Crystal record: SnTi2S2Se4 (C2)

This crystal was built from SnPt2S2Se4 (C2; itself made from PtSe2 by substitution) by replacing Pt by Ti.

Method
We optimised the atoms and lattice with plane-wave r2SCAN+D3(BJ) in our DFT code, keeping the symmetry. We then ran mTASK (VASP) on the result. For comparison we relaxed it with rVV10 (our DFT code) and the hybrid HSE06+D3(BJ) (our DFT code).

Computing times, on virtual CPUs of a shared AMD EPYC server
Method | k-points | One run
r2SCAN+D3(BJ) (our DFT code) | 6×6×6 | 2.1 min on 1 CPU
rVV10 (our DFT code) | 6×6×6 | 85 s on 1 CPU
r2SCAN+rVV10 (our DFT code) | 6×6×6 | 82 s on 1 CPU
mTASK (VASP) | 6×6×6 | not given
HSE06+D3(BJ) (our DFT code) | 6×6×6 | 87 s on 8 CPUs
One run is the wall time to compute the 9-atom cell from scratch, at fixed geometry with those k-points, plus any analysis of its bands, orbitals and charges, which differs between methods.

The formation energy's elemental references include the S8 molecule. HSE06+D3(BJ) (our DFT code): In tests on layered crystals, this functional made a layer's own lattice about 1% too small, and put the layers about 3% too close. HSE06+D3(BJ) tends to make a metal's bands too wide and its moments too large, so a GGA is often nearer to measurement. mTASK is a more strongly nonlocal form of the meta-GGA TASK, made for the gaps of low-dimensional materials. The density of states is a broadened average over interpolated bands, and can be 20% or more from the value at the Fermi level itself.

Structure
data_SnTi2S2Se4
_symmetry_space_group_name_H-M 'C2'
_symmetry_Int_Tables_number 5
_cell_length_a 6.21
_cell_length_b 10.955
_cell_length_c 6.006
_cell_angle_alpha 90
_cell_angle_beta 90.44
_cell_angle_gamma 90
loop_
_atom_site_label
_atom_site_fract_x
_atom_site_fract_y
_atom_site_fract_z
S1 0.1796 0.1752 0.2305
Se1 0.1546 0.4996 0.2535
Se2 0.1771 0.8265 0.2597
Sn1 0 0.0019 0
Ti1 0 0.324 0
Ti2 0 0.6715 0

Stability
At 0 K, r2SCAN+D3(BJ) finds no imaginary vibration at the zone centre.

Properties
Property | r2SCAN+D3(BJ) | rVV10 | mTASK | HSE06+D3(BJ)
Band gap (eV) | 0.00 | 0.00 | 0.41 | n/a
Formation energy (eV/atom) | −1.028 | −0.865 | n/a | −1.016
Volume per atom (Å³) | 22.70 | 23.36 | n/a | 21.27
Density of states at E_F (states/eV per atom) | 0.14 | 0.34 | n/a | n/a
Highest phonon at Γ (cm⁻¹) | 338 | 325 | n/a | 364

It has no band gap in r2SCAN+D3(BJ), and the states at the Fermi level are mainly Ti d and Se p.